Crystal record: MgLu2S3 (P-3m1)

This crystal was built from MgY2S3 (P-3m1) by replacing Y by Lu.

We optimised the atoms and lattice with plane-wave PBEsol in our DFT code, keeping the symmetry. For comparison we relaxed it with the hybrid HSE06 (our DFT code), the machine-learned potential PET-OMat-S and r2SCAN (our DFT code).

Computing times, on virtual CPUs of a shared AMD EPYC server
Method | k-points | One run
PBEsol (our DFT code) | 12×12×4 | 30 s on 1 CPU
TM (VASP) | 12×12×4 | not given
r2SCAN (our DFT code) | 12×12×4 | 32 s on 1 CPU
HSE03 (our DFT code) | 10×10×3 | 32 s on 4 CPUs
HSE06 (our DFT code) | 10×10×3 | 85 s on 4 CPUs
PET-OMat-S | n/a | under 1 s on 1 CPU
One run is the wall time to compute the 6-atom cell from scratch, at fixed geometry with those k-points, plus any analysis of its bands, orbitals and charges, which differs between methods.

The formation energy's elemental references include the S8 molecule. HSE06 tends to make a metal's bands too wide and its moments too large, so a GGA is often nearer to measurement. The density of states is a broadened average over interpolated bands, and can be 20% or more from the value at the Fermi level itself.

Trigonal, P-3m1 (No. 164), with a = 3.709 Å, c = 9.267 Å
Mg 1a (0, 0, 0)
S 1b (0, 0, 1/2), 2d (2/3, 1/3, 0.159)
Lu 2d (1/3, 2/3, 0.344)

Property | PBEsol | HSE06 | PET-OMat-S | r2SCAN
Formation energy (eV/atom) | −1.787 | −1.839 | −1.712 | −1.944
Volume per atom (Å³) | 18.40 | 18.98 | 19.06 | 18.90
Bulk modulus (GPa) | 95 | n/a | 89 | 94
Density of states at E_F (states/eV per atom) | 0.25 | 0.21 | n/a | 0.25
Shear modulus (GPa) | 49 | n/a | 48 | 51
Debye temperature from elasticity (K) | 332 | n/a | 329 | 338
Highest phonon at Γ (cm⁻¹) | 353 | n/a | 339 | 351

It has no band gap in PBEsol, and the states at the Fermi level are mainly Lu d. It has none in HSE03 or HSE06 either.

At 0 K, PBEsol finds no imaginary vibration at the zone centre.